InGa2Sb3 (P3m1)

The starting structure is that of GaSb (F-43m), with 1/3 of the Ga replaced by In in one ordered arrangement.

The geometry is from PBEsol (VASP, 450 eV cutoff) under symmetry constraints. Single-point runs followed with the hybrid HSE06 (VASP). Values from the machine-learned potential PET-OMat-S follow a separate relaxation.

Computing times, on virtual CPUs of a shared server
Method | k-points | One run
PBEsol (VASP) | 7×7×3 | 62 s on 1 CPU
HSE06 (VASP) | 4×4×2 | 7.6 min on 4 CPUs
PET-OMat-S | n/a | under 1 s on 1 CPU
One run is the wall time to compute the 6-atom cell from scratch, at fixed geometry with those k-points, plus any analysis of its bands, orbitals and charges, which differs between methods.

Spin-orbit coupling is left out of the properties listed below, though the crystal holds Sb.

Property | PBEsol | HSE06 | PET-OMat-S
Band gap (eV) | 0.00 | 0.40 | n/a
Formation energy (eV/atom) | −0.085 | n/a | −0.113
Volume per atom (Å³) | 30.58 | n/a | 32.24
Bulk modulus (GPa) | 48 | n/a | 39
Highest TO phonon at Γ (cm⁻¹) | 212 | n/a | 201

It has no band gap in PBEsol.

At 0 K, PBEsol finds no imaginary vibration at the zone centre.

The crystal is trigonal (P3m1). Its primitive cell in JSON:
{"lattice_angstrom": [[4.4192, 0.0, 0.0], [-2.2096, 3.8272, 0.0], [0.0, 0.0, 10.8487]], "species": ["Ga", "Ga", "In", "Sb", "Sb", "Sb"], "fractional": [[0.0, 0.0, 0.0054], [0.3333, 0.6667, 0.3271], [0.6667, 0.3333, 0.6687], [0.6667, 0.3333, 0.9281], [0.3333, 0.6667, 0.5708], [0.0, 0.0, 0.2499]]}

In has 4 Sb at 2.76 to 2.81 Å; Ga has 4 Sb at 2.64 to 2.69 Å.